Computed properties of Co2Au3In2Bi (Pmm2)

The starting structure is that of Au3In (Pmmn), with 1/3 of the Au replaced by Co and 1/6 of the Au replaced by Bi in one ordered arrangement.

We optimised the atoms and lattice with plane-wave PBEsol in GPAW, keeping the symmetry. We then ran MVS (VASP) on the result. For comparison we relaxed it with the machine-learned potential PET-OMat-S and r2SCAN (VASP).

Computing times, on virtual CPUs of a shared Intel Xeon server
Method | k-points | One run
PBEsol (GPAW) | 9×6×8 | 4.9 min on 8 CPUs
MVS (VASP) | 9×6×8 | not given
r2SCAN (VASP) | 9×6×8 | not given
r2SCAN (GPAW) | 9×6×8 | 16 min on 8 CPUs
PET-OMat-S | n/a | under 1 s on 1 CPU
PBEsol+DMFT (w2dynamics) | 8×6×6 | not given
One run is the wall time to compute the 8-atom cell from scratch, at fixed geometry with those k-points, plus any analysis of its bands, orbitals and charges, which differs between methods. DMFT's k-points and times are for primitive cells, which can have fewer atoms, and one run covers its bands and all the iterations of its loop.

A machine-learned potential finds that this structure, once disturbed, distorts and gains at least 20 meV per atom. MVS is the meta-GGA “made very simple”, a forerunner of SCAN. The density of states is a broadened average over interpolated bands, and can be 20% or more from the value at the Fermi level itself. The spins were started parallel, and another order may lie lower.

The crystal is orthorhombic (Pmm2). Its primitive cell in extended XYZ format, in Å:
8
Lattice="4.3866 0 0 0 6.4657 0 0 0 5.245" pbc="T T T"
Co 0 4.386 0.704
Co 0 2.08 0.704
In 2.193 3.233 1.665
In 0 0 4.193
Au 0 3.233 3.312
Au 2.193 4.721 4.379
Au 2.193 1.745 4.379
Bi 2.193 0 1.643

Formation energy (eV/atom): PBEsol gives 0.148, PET-OMat-S gives 0.144, r2SCAN gives 0.144
Spin moment per atom (μB): PBEsol gives 0.38, MVS gives 0.43, r2SCAN gives 0.45
Volume per atom (Å³): PBEsol gives 18.60, PET-OMat-S gives 19.63, r2SCAN gives 19.47
Density of states at E_F (states/eV per atom): PBEsol gives 0.86, MVS gives 0.73, r2SCAN gives 0.50

It has no band gap in PBEsol, and the states at the Fermi level are mainly Co d. Dynamical mean-field theory (PBEsol+DMFT in w2dynamics; U = 7.3 eV and J = 0.88 eV on Co d) describes the paramagnet at 600 K. Such results depend on U and J. The paramagnet is a metal whose quasiparticles are damped, so its mass enhancement is rough. It has a mass enhancement of 3.2 and unscreened d moments of up to 1.1 μB.

At 0 K, PET-OMat-S finds it unstable, with imaginary vibration at the zone centre (down to 25i cm⁻¹). In PBEsol it is unstable against its elements.